Relaxed structures: GaSb

The outermost plane of Sb on both faces of a (110) film of GaSb was replaced by N, P or As. The film has 8 atoms in its cell. They relaxed, at the in-plane lattice that an earlier step gave it.

A (110) film of GaSb, about 9 Å thick, with As for the outermost Sb, relaxed in PBE (Quantum ESPRESSO):
8
Lattice="6.2145 0 0 0 4.3943 0 0 0 20.1837" pbc="T T F"
As 1.553 0 6.758
Ga 2.705 2.197 7.402
Ga 0.22 0 8.876
Sb 4.844 2.197 9.02
Sb 1.737 0 11.164
Ga 3.327 2.197 11.308
Ga 5.812 0 12.782
As 4.66 2.197 13.426
